Relaxed structures: Ga2AlB2As5

The Al and Ga atoms of Ga2AlB2As5 were arranged in different patterns on the sites that they share. All patterns used one cell of 20 atoms with 6 of these sites, and the atoms and the lattice relaxed.

Ga2AlB2As5 (P1), Cm order with 42% unlike pairs, relaxed in r2SCAN (VASP):
20
Lattice="0.0092 -5.2996 -3.7393 -0.0097 5.2995 -3.7391 9.5146 2.6487 1.8704" pbc="T T T"
Ga 1.896 2.617 -5.61
As 1.904 -4.157 -3.741
Al 4.015 -0.004 -3.737
B 7.477 0.073 -3.738
As 1.895 1.143 -3.74
As 9.268 1.155 -3.739
As 5.936 1.532 -3.738
Al 4.005 5.295 -3.737
Ga 9.298 -2.65 -1.869
B 5.868 -2.579 -1.868
As 4.067 -1.501 -1.868
As 7.395 -1.118 -1.87
Ga 1.896 2.617 -1.871
Ga 9.289 2.649 -1.869
B 5.858 2.721 -1.868
As 4.057 3.799 -1.868
As 7.386 4.182 -1.87
B 7.477 0.073 0.001
As 9.269 1.155 0
As 5.937 1.532 0.001

Ga2AlB2As5 (P1), Cm order with 42% unlike pairs, relaxed in PBEsol (GPAW):
20
Lattice="0.0086 -5.2986 -3.7284 -0.0096 5.2986 -3.7284 9.5319 2.6489 1.8655" pbc="T T T"
Ga 1.902 2.623 -5.593
As 1.911 -4.177 -3.729
Al 4.043 0.003 -3.725
B 7.475 0.071 -3.728
As 1.902 1.122 -3.729
As 9.266 1.138 -3.729
As 5.964 1.549 -3.727
B 5.889 -2.581 -1.863
Ga 9.294 -2.643 -1.864
As 4.093 -1.51 -1.861
As 7.387 -1.099 -1.865
Ga 1.903 2.623 -1.864
B 5.88 2.718 -1.863
Ga 9.285 2.655 -1.864
As 4.084 3.788 -1.861
As 7.378 4.199 -1.865
Al 4.043 0.003 0.003
B 7.476 0.071 0.001
As 9.267 1.138 -0.001
As 5.964 1.549 0.001

Ga2AlB2As5 (Cm), relaxed in r2SCAN (VASP):
{"group": "Cm", "cell": {"a": 6.469, "b": 19.088, "c": 3.74, "beta": 125.31}, "sites": [["Al", "2a", 0.0927, 0.5, 0.9921], ["As", "2a", 0.3155, 0, 0.215], ["As", "4b", 0.317, 0.3867, 0.2164], ["As", "4b", 0.3899, 0.2118, 0.2895], ["B", "4b", 0.115, 0.2923, 0.0146], ["Ga", "4b", 0.1006, 0.1118, 0]]}

Ga2AlB2As5 (Cm), relaxed in PBEsol (GPAW):
{"group": "Cm", "cell": {"a": 6.46, "b": 19.137, "c": 3.728, "beta": 125.25}, "sites": [["Al", "2a", 0.0943, 0.5, 0.9941], ["As", "2a", 0.3132, 0, 0.2132], ["As", "4b", 0.3135, 0.3859, 0.2128], ["As", "4b", 0.393, 0.2128, 0.2926], ["B", "4b", 0.1144, 0.2917, 0.0138], ["Ga", "4b", 0.1019, 0.1128, 0.0012]]}

Ga2AlB2As5 (P1), relaxed in PBEsol (GPAW):
20
Lattice="0.0017 -5.2885 -3.7267 -0.0028 5.2884 -3.7266 9.5522 2.6402 1.8647" pbc="T T T"
Al 1.919 2.612 -5.597
As 1.915 -4.175 -3.722
Ga 4.073 0.003 -3.718
B 7.5 0.068 -3.724
As 1.921 1.127 -3.736
As 9.292 1.134 -3.725
As 5.991 1.545 -3.723
B 5.906 -2.577 -1.864
Ga 9.313 -2.645 -1.868
As 4.103 -1.523 -1.852
As 7.409 -1.102 -1.863
Ga 1.921 2.617 -1.862
Ga 9.32 2.649 -1.857
B 5.9 2.713 -1.859
As 4.105 3.782 -1.868
As 7.405 4.189 -1.862
Al 4.059 0.007 -0.003
B 7.493 0.069 0
As 9.294 1.118 -0.001
As 5.982 1.542 0.001

Ga2AlB2As5 (Cm), Cm order with 50% unlike pairs, relaxed in r2SCAN (VASP):
{"group": "Cm", "cell": {"a": 6.487, "b": 19.036, "c": 6.487, "beta": 109.63}, "sites": [["Al", "4b", 0.3993, 0.3887, 0.9998], ["As", "2a", 0.0065, 0, 0.8929], ["As", "2a", 0.008, 0.5, 0.3917], ["As", "4b", 0.0076, 0.1133, 0.3907], ["As", "4b", 0.0085, 0.3868, 0.8921], ["As", "4b", 0.0438, 0.2882, 0.3555], ["As", "4b", 0.0441, 0.2119, 0.8553], ["B", "4b", 0.4059, 0.2076, 0.9929], ["B", "4b", 0.4066, 0.2923, 0.4936], ["Ga", "2a", 0.3958, 0, 0.0028], ["Ga", "2a", 0.397, 0.5, 0.5036], ["Ga", "4b", 0.3993, 0.1114, 0.5005]]}

Ga2AlB2As5 (Cm), Cm order with 50% unlike pairs, relaxed in PBEsol (GPAW):
{"group": "Cm", "cell": {"a": 6.479, "b": 19.075, "c": 6.479, "beta": 109.78}, "sites": [["Al", "4b", 0.4, 0.3876, 0.9994], ["As", "2a", 0.004, 0, 0.8952], ["As", "2a", 0.0062, 0.5, 0.3931], ["As", "4b", 0.0058, 0.1143, 0.3916], ["As", "4b", 0.0078, 0.3858, 0.8939], ["As", "4b", 0.0455, 0.2871, 0.3538], ["As", "4b", 0.0457, 0.2128, 0.8538], ["B", "4b", 0.4058, 0.2083, 0.9932], ["B", "4b", 0.4063, 0.2917, 0.4937], ["Ga", "2a", 0.3961, 0, 0.0018], ["Ga", "2a", 0.3976, 0.5, 0.5032], ["Ga", "4b", 0.4, 0.1125, 0.4999]]}
